Crystal record: CaCuBN (P4/nmm)

This crystal was modelled from CaNiBN (P4/nmm) by replacing Ni by Cu.

The geometry is from PBEsol (VASP, 520 eV cutoff) under symmetry constraints. Values from the machine-learned potential PET-OMAD-S, r2SCAN (VASP) and LDA (GPAW) follow a separate relaxation.

Computing times, on virtual CPUs of a shared Intel Xeon server
Method | k-points | One run
PBEsol (VASP) | 10×10×5 | not given
LDA (GPAW) | 10×10×5 | 3.9 min on 2 CPUs
r2SCAN (VASP) | 10×10×5 | not given
rMS-RPBEl (VASP) | 10×10×5 | not given
PET-OMAD-S | n/a | under 1 s on 1 CPU
One run is the wall time to compute the 8-atom cell from scratch, at fixed geometry with those k-points, plus any analysis of its bands, orbitals and charges, which differs between methods.

PBEsol: The thermal expansion follows from the elastic constants, which in this metal change too much with the k-mesh or smearing. The density of states is a broadened average over interpolated bands, and can be 20% or more from the value at the Fermi level itself.

Property | PBEsol | PET-OMAD-S | r2SCAN | LDA
Formation energy (eV/atom) | −0.746 | n/a | −0.795 | −0.849
Volume per atom (Å³) | 11.98 | 11.98 | 12.27 | 11.58
Bulk modulus (GPa) | 122 | 119 | n/a | n/a
Density of states at E_F (states/eV per atom) | 0.26 | n/a | 0.27 | 0.25
Shear modulus (GPa) | 71 | 57 | n/a | n/a
Debye temperature from elasticity (K) | 578 | 520 | n/a | n/a
Highest phonon at Γ (cm⁻¹) | 1360 | 1339 | n/a | n/a

It has no band gap in PBEsol.

At 0 K, PBEsol finds no imaginary vibration at the zone centre, though PET-OMAD-S finds it unstable, with imaginary vibration in a supercell of 32 atoms (down to 69i cm⁻¹).

The crystal is tetragonal (P4/nmm). Its primitive cell in extended XYZ format, in Å:
8
Lattice="3.4989 0 0 0 3.4989 0 0 0 7.8287" pbc="T T T"
B 1.749 0 6.469
B 0 1.749 1.359
N 1.749 0 5.1
N 0 1.749 2.728
Ca 1.749 0 2.707
Ca 0 1.749 5.122
Cu 0 0 0
Cu 1.749 1.749 0